Computed properties of BaPt2InSn (P21/m)

The starting structure is a calculated one from the Open Quantum Materials Database.

Method
Our DFT code relaxed the cell in r2SCAN, with our DFT code's soft PAW datasets, plane waves to 500 eV, Gaussian smearing of 0.1 eV. That geometry also served for the hybrid HSE06 (our DFT code). A copy was also relaxed with PBEsol (our DFT code) and the machine-learned potential SevenNet-0.

Computing times, on virtual CPUs of a shared AMD EPYC server
Method | k-points | One run
r2SCAN (our DFT code) | 6×7×3 | 2.2 min on 1 CPU
r2SCAN (VASP) | 6×7×3 | not given
PBEsol (our DFT code) | 6×7×3 | 1.8 min on 1 CPU
SCAN+rVV10 (VASP) | 6×7×3 | not given
r2SCAN+SOC (our DFT code) | 6×7×3 | 73 s on 4 CPUs
HSE06 (our DFT code) | 6×7×3 | 1.7 min on 6 CPUs
SevenNet-0 | n/a | under 1 s on 1 CPU
One run is the wall time to compute the 10-atom cell from scratch, at fixed geometry with those k-points, plus any analysis of its bands, orbitals and charges, which differs between methods.

HSE06 tends to make a metal's bands too wide and its moments too large, so a GGA is often nearer to measurement. The density of states is a broadened average over interpolated bands, and can be 20% or more from the value at the Fermi level itself.

Structure
{"space_group": "P21/m (No. 11)", "abc_angstrom": [4.89, 4.706, 10.61], "angles": [90, 92.45, 90], "sites": [["In", "2e", 0.244, 0.25, 0.4984], ["Sn", "2e", 0.6935, 0.25, 0.1112], ["Ba", "2e", 0.2343, 0.75, 0.245], ["Pt", "2e", 0.731, 0.25, 0.367], ["Pt", "2e", 0.1797, 0.25, 0.9966]]}

Stability
At 0 K, PBEsol finds no imaginary vibration at the zone centre.

Properties
Formation energy (eV/atom): r2SCAN gives −0.846, PBEsol gives −0.750, SevenNet-0 gives −0.803
Volume per atom (Å³): r2SCAN gives 24.40, PBEsol gives 23.77, SevenNet-0 gives 24.93
Bulk modulus (GPa): PBEsol gives 90, SevenNet-0 gives 75
Density of states at E_F (states/eV per atom): r2SCAN gives 0.56, HSE06 gives 0.49, PBEsol gives 0.59
Shear modulus (GPa): PBEsol gives 18, SevenNet-0 gives 18
Debye temperature from elasticity (K): PBEsol gives 155, SevenNet-0 gives 154
Highest phonon at Γ (cm⁻¹): PBEsol gives 177, SevenNet-0 gives 148

It has no band gap in r2SCAN. It has none in HSE06 either.